Relaxed structures: CeOTe

Biaxial strain was applied to CeOTe in the (11-20) plane. Positive strain is tensile. Indices refer to the conventional cell of the ordered crystal (P3m1). The atoms and the rest of the lattice relaxed, so that the only stress is the imposed one.

CeOTe (P3m1), spin-polarized, relaxed in PBE (GPAW):
{"group": "P3m1", "cell": {"a": 3.855, "c": 17.782}, "sites": [["Ce", "1a", 0, 0, 0.6634], ["Ce", "1b", "1/3", "2/3", 0.9798], ["Ce", "1c", "2/3", "1/3", 0.322], ["O", "1a", 0, 0, 0.3678], ["O", "1a", 0, 0, 0.952], ["O", "1b", "1/3", "2/3", 0.2784], ["Te", "1b", "1/3", "2/3", 0.7826], ["Te", "1c", "2/3", "1/3", 0.1062], ["Te", "1c", "2/3", "1/3", 0.5478]]}

CeOTe (P3m1), -1.6% biaxial strain in the (11-20) plane, spin-polarized, relaxed in PBE (GPAW):
{"group": "Cm", "cell": {"a": 6.571, "b": 3.904, "c": 17.502, "beta": 90.0}, "sites": [["Ce", "2a", 0.0005, 0, 0.9807], ["Ce", "2a", 0.1659, 0.5, 0.6611], ["Ce", "2a", 0.3346, 0, 0.3228], ["O", "2a", 0.0044, 0, 0.2785], ["O", "2a", 0.1634, 0.5, 0.3694], ["O", "2a", 0.1655, 0.5, 0.9525], ["Te", "2a", 0.0052, 0, 0.7822], ["Te", "2a", 0.3256, 0, 0.5436], ["Te", "2a", 0.3348, 0, 0.1092]]}

CeOTe (P3m1), -0.8% biaxial strain in the (11-20) plane, spin-polarized, relaxed in PBE (GPAW):
{"group": "Cm", "cell": {"a": 6.625, "b": 3.879, "c": 17.645, "beta": 90.0}, "sites": [["Ce", "2a", 0.0004, 0, 0.9804], ["Ce", "2a", 0.1669, 0.5, 0.6623], ["Ce", "2a", 0.3332, 0, 0.3222], ["O", "2a", 0.0015, 0, 0.2783], ["O", "2a", 0.1642, 0.5, 0.3684], ["O", "2a", 0.1662, 0.5, 0.9524], ["Te", "2a", 0.003, 0, 0.7825], ["Te", "2a", 0.3304, 0, 0.5458], ["Te", "2a", 0.3342, 0, 0.1077]]}

CeOTe (P3m1), +0.8% biaxial strain in the (11-20) plane, spin-polarized, relaxed in PBE (GPAW):
{"group": "Cm", "cell": {"a": 6.731, "b": 3.833, "c": 17.929, "beta": 90.0}, "sites": [["Ce", "2a", 0.0003, 0, 0.0207], ["Ce", "2a", 0.1666, 0.5, 0.679], ["Ce", "2a", 0.3335, 0, 0.335], ["O", "2a", 0.0015, 0, 0.7221], ["O", "2a", 0.3308, 0, 0.6336], ["O", "2a", 0.333, 0, 0.0481], ["Te", "2a", 0.0028, 0, 0.2168], ["Te", "2a", 0.1639, 0.5, 0.4495], ["Te", "2a", 0.1676, 0.5, 0.8952]]}

CeOTe (P3m1), +1.6% biaxial strain in the (11-20) plane, spin-polarized, relaxed in PBE (GPAW):
{"group": "Cm", "cell": {"a": 6.785, "b": 3.814, "c": 18.072, "beta": 90.0}, "sites": [["Ce", "2a", 0.004, 0, 0.0209], ["Ce", "2a", 0.1572, 0.5, 0.6805], ["Ce", "2a", 0.3396, 0, 0.333], ["O", "2a", 0.3187, 0, 0.6355], ["O", "2a", 0.3363, 0, 0.048], ["O", "2a", 0.4935, 0.5, 0.7233], ["Te", "2a", 0.0111, 0, 0.2158], ["Te", "2a", 0.1678, 0.5, 0.4464], ["Te", "2a", 0.1718, 0.5, 0.8965]]}

CeOTe (P3m1), +1.6% biaxial strain in the (11-20) plane, other dimensions held, spin-polarized, relaxed in PBE (GPAW):
{"group": "Cm", "cell": {"a": 6.785, "b": 3.856, "c": 18.072, "beta": 90.0}, "sites": [["Ce", "2a", 0.0017, 0, 0.0208], ["Ce", "2a", 0.1621, 0.5, 0.6809], ["Ce", "2a", 0.3366, 0, 0.3327], ["O", "2a", 0.3254, 0, 0.6364], ["O", "2a", 0.3347, 0, 0.0475], ["O", "2a", 0.4972, 0.5, 0.7231], ["Te", "2a", 0.0061, 0, 0.2161], ["Te", "2a", 0.167, 0.5, 0.4454], ["Te", "2a", 0.1691, 0.5, 0.8971]]}
